Relaxed structures: In2AlGaO6

In In2AlGaO6, every In atom was replaced by Sc or Y. Each began in the structure of In2AlGaO6, and the atoms and the lattice relaxed within its symmetry.

Sc2AlGaO6 (R3), relaxed in PBE (VASP):
{"group": "R3", "cell": {"a": 5.158, "c": 13.908}, "sites": [["Al", "3a", 0, 0, 0.0998], ["Ga", "3a", 0, 0, 0.8911], ["O", "9b", 0.0192, 0.3378, 0.1663], ["O", "9b", 0.0511, 0.6735, 0.6703], ["Sc", "3a", 0, 0, 0.3933], ["Sc", "3a", 0, 0, 0.6061]]}

Y2AlGaO6 (R3), relaxed in PBE (VASP):
{"group": "R3", "cell": {"a": 5.412, "c": 14.209}, "sites": [["Al", "3a", 0, 0, 0.0991], ["Ga", "3a", 0, 0, 0.8924], ["O", "9b", 0.0042, 0.3235, 0.1665], ["O", "9b", 0.0691, 0.6761, 0.671], ["Y", "3a", 0, 0, 0.3881], ["Y", "3a", 0, 0, 0.6077]]}

Sc2AlGaO6 (R3), held on the lattice of In2AlGaO6, relaxed in PBE (VASP):
{"group": "R3", "cell": {"a": 5.29, "c": 13.941}, "sites": [["Al", "3a", 0, 0, 0.0994], ["Ga", "3a", 0, 0, 0.8905], ["O", "9b", 0.0202, 0.3398, 0.1663], ["O", "9b", 0.0511, 0.6728, 0.6704], ["Sc", "3a", 0, 0, 0.3925], ["Sc", "3a", 0, 0, 0.6075]]}
